Relaxed structures: ZrSe

In ZrSe, a fraction x of the Se atoms was replaced by Te. Every composition used one cell of 8 atoms with 4 of these sites, and the atoms and the lattice relaxed.

ZrSe (P4/nmm), relaxed in SOGGA11 (VASP) (doubtful: it relaxed to a cell whose proportions differ from the given one's by over 8%):
{"group": "P4/nmm", "origin": 2, "cell": {"a": 3.71, "c": 5.808}, "sites": [["Se", "2c", 0.25, 0.25, 0.3131], ["Zr", "2c", 0.25, 0.25, 0.82]]}

ZrSe (P4/nmm), relaxed in r2SCAN+D3(BJ) (our DFT code):
{"group": "P4/nmm", "origin": 2, "cell": {"a": 3.649, "c": 6.072}, "sites": [["Se", "2c", 0.25, 0.25, 0.3092], ["Zr", "2c", 0.25, 0.25, 0.8379]]}

ZrSe (P4/nmm), relaxed in HISS (our DFT code):
{"group": "P4/nmm", "origin": 2, "cell": {"a": 3.618, "c": 6.245}, "sites": [["Se", "2c", 0.25, 0.25, 0.6937], ["Zr", "2c", 0.25, 0.25, 0.1548]]}

ZrSe (P4/nmm), relaxed in optB88-vdW (CP2K):
{"group": "P4/nmm", "origin": 2, "cell": {"a": 3.683, "c": 6.213}, "sites": [["Se", "2c", 0.25, 0.25, 0.3082], ["Zr", "2c", 0.25, 0.25, 0.8418]]}

Zr4TeSe3 (I4mm), relaxed in PBEsol (our DFT code):
{"group": "I4mm", "cell": {"a": 5.135, "c": 12.818}, "sites": [["Se", "2a", 0, 0, 0.603], ["Se", "4b", 0, 0.5, 0.3993], ["Te", "2a", 0, 0, 0.0797], ["Zr", "2a", 0, 0, 0.3296], ["Zr", "2a", 0, 0, 0.8288], ["Zr", "4b", 0, 0.5, 0.1801]]}

Zr2TeSe (Imma), relaxed in PBEsol (our DFT code) (doubtful: it relaxed to a cell whose proportions differ from the given one's by over 8%):
{"group": "Imma", "cell": {"a": 5.163, "b": 5.198, "c": 13.423}, "sites": [["Se", "4e", 0, 0.25, 0.8881], ["Te", "4e", 0, 0.25, 0.4139], ["Zr", "4e", 0, 0.25, 0.1815], ["Zr", "4e", 0, 0.25, 0.6796]]}

Zr2TeSe (Imma), relaxed in HISS (our DFT code):
{"group": "Imma", "cell": {"a": 5.172, "b": 5.212, "c": 14.644}, "sites": [["Se", "4e", 0, 0.25, 0.8763], ["Te", "4e", 0, 0.25, 0.4034], ["Zr", "4e", 0, 0.25, 0.1893], ["Zr", "4e", 0, 0.25, 0.6864]]}

Zr2TeSe (Imma), relaxed in HSE06 (our DFT code):
{"group": "Imma", "cell": {"a": 5.181, "b": 5.212, "c": 14.831}, "sites": [["Se", "4e", 0, 0.25, 0.3745], ["Te", "4e", 0, 0.25, 0.9022], ["Zr", "4e", 0, 0.25, 0.1871], ["Zr", "4e", 0, 0.25, 0.6907]]}

Zr2TeSe (Imma), relaxed in optB88-vdW (CP2K):
{"group": "Imma", "cell": {"a": 5.236, "b": 5.275, "c": 14.43}, "sites": [["Se", "4e", 0, 0.25, 0.8808], ["Te", "4e", 0, 0.25, 0.4084], ["Zr", "4e", 0, 0.25, 0.1877], ["Zr", "4e", 0, 0.25, 0.685]]}

Zr4Te3Se (I4mm), relaxed in PBEsol (our DFT code):
{"group": "I4mm", "cell": {"a": 5.253, "c": 13.304}, "sites": [["Se", "2a", 0, 0, 0.8907], ["Te", "2a", 0, 0, 0.4122], ["Te", "4b", 0, 0.5, 0.0909], ["Zr", "2a", 0, 0, 0.1838], ["Zr", "2a", 0, 0, 0.683], ["Zr", "4b", 0, 0.5, 0.3243]]}

Zr4Te3Se (I4mm), relaxed in SOGGA11 (VASP) (doubtful: it relaxed to a cell whose proportions differ from the given one's by over 8%):
{"group": "I4mm", "cell": {"a": 5.372, "c": 12.849}, "sites": [["Se", "2a", 0, 0, 0.8939], ["Te", "2a", 0, 0, 0.4152], ["Te", "4b", 0, 0.5, 0.086], ["Zr", "2a", 0, 0, 0.1754], ["Zr", "2a", 0, 0, 0.6763], ["Zr", "4b", 0, 0.5, 0.3336]]}

ZrTe (P4/nmm), relaxed in r2SCAN (our DFT code):
{"group": "P4/nmm", "origin": 2, "cell": {"a": 3.794, "c": 7.317}, "sites": [["Te", "2c", 0.25, 0.25, 0.7072], ["Zr", "2c", 0.25, 0.25, 0.1231]]}
